Relaxed structures: WMoS3Se

One point defect at a time was put into WMoS3Se: Mo vacancy; W-on-Mo antisite; Mo-on-W antisite. The perfect cell has 24 atoms. Its lattice was held, and the atoms relaxed.

A neutral Mo vacancy in WMoS3Se (P3m1), 24-atom cell, spin-polarized, relaxed in PBE+D3(BJ) (GPAW):
{"group": "P3m1", "cell": {"a": 6.363, "c": 12.242}, "sites": [["Mo", "3d", 0.0064, 0.5032, 0.2532], ["S", "1a", 0, 0, 0.6158], ["S", "1c", "2/3", "1/3", 0.1276], ["S", "1c", "2/3", "1/3", 0.3788], ["S", "3d", 0.0002, 0.5001, 0.6156], ["S", "3d", 0.1672, 0.3345, 0.3774], ["S", "3d", 0.169, 0.3381, 0.1267], ["Se", "1a", 0, 0, 0.8843], ["Se", "3d", 0.5001, 0.0001, 0.8842], ["W", "1c", "2/3", "1/3", 0.7423], ["W", "3d", 0.1666, 0.3332, 0.7425]]}

A neutral W-on-Mo antisite in WMoS3Se (P3m1), 24-atom cell, relaxed in PBE+D3(BJ) (GPAW):
{"group": "P3m1", "cell": {"a": 6.363, "c": 12.242}, "sites": [["Mo", "3d", 0.5005, 0.001, 0.2523], ["S", "1a", 0, 0, 0.6159], ["S", "1c", "2/3", "1/3", 0.1251], ["S", "1c", "2/3", "1/3", 0.3797], ["S", "3d", 0.1665, 0.3331, 0.1252], ["S", "3d", 0.1666, 0.3332, 0.3796], ["S", "3d", 0.5, 0, 0.6158], ["Se", "1a", 0, 0, 0.8842], ["Se", "3d", 0.5, 0, 0.8842], ["W", "1a", 0, 0, 0.2524], ["W", "1c", "2/3", "1/3", 0.7427], ["W", "3d", 0.1667, 0.3334, 0.7427]]}

A neutral Mo-on-W antisite in WMoS3Se (P3m1), 24-atom cell, relaxed in PBE+D3(BJ) (GPAW):
{"group": "P3m1", "cell": {"a": 6.363, "c": 12.242}, "sites": [["Mo", "1a", 0, 0, 0.7431], ["Mo", "1b", "1/3", "2/3", 0.2523], ["Mo", "3d", 0.3333, 0.1667, 0.2523], ["S", "1a", 0, 0, 0.1254], ["S", "1a", 0, 0, 0.3795], ["S", "1b", "1/3", "2/3", 0.6161], ["S", "3d", 0.3332, 0.1666, 0.6161], ["S", "3d", 0.5, 0, 0.1254], ["S", "3d", 0.5, 0, 0.3795], ["Se", "1b", "1/3", "2/3", 0.8838], ["Se", "3d", 0.3328, 0.1664, 0.8841], ["W", "3d", 0.5005, 0.0011, 0.7426]]}
